Relaxed structures: ZrCoBi

In ZrCoBi, a fraction x of the Bi atoms was replaced by Sb. Every composition used one cell of 12 atoms with 4 of these sites, and the atoms and the lattice relaxed.

Zr4Co4Bi3Sb (P-43m), relaxed in PBEsol (VASP):
{"group": "P-43m", "cell": {"a": 6.11}, "sites": [["Bi", "3d", 0, 0, 0.5], ["Co", "4e", 0.2534, 0.2534, 0.2534], ["Sb", "1b", 0.5, 0.5, 0.5], ["Zr", "1a", 0, 0, 0], ["Zr", "3c", 0, 0.5, 0.5]]}

Zr2Co2BiSb (P-4m2), relaxed in PBEsol (VASP):
{"group": "P-4m2", "cell": {"a": 4.3, "c": 6.082}, "sites": [["Bi", "1b", 0.5, 0.5, 0], ["Co", "2g", 0, 0.5, 0.7435], ["Sb", "1d", 0, 0, 0.5], ["Zr", "1a", 0, 0, 0], ["Zr", "1c", 0.5, 0.5, 0.5]]}

Zr4Co4BiSb3 (P-43m), relaxed in PBEsol (VASP):
{"group": "P-43m", "cell": {"a": 6.052}, "sites": [["Bi", "1b", 0.5, 0.5, 0.5], ["Co", "4e", 0.2469, 0.2469, 0.2469], ["Sb", "3d", 0, 0, 0.5], ["Zr", "1a", 0, 0, 0], ["Zr", "3c", 0, 0.5, 0.5]]}
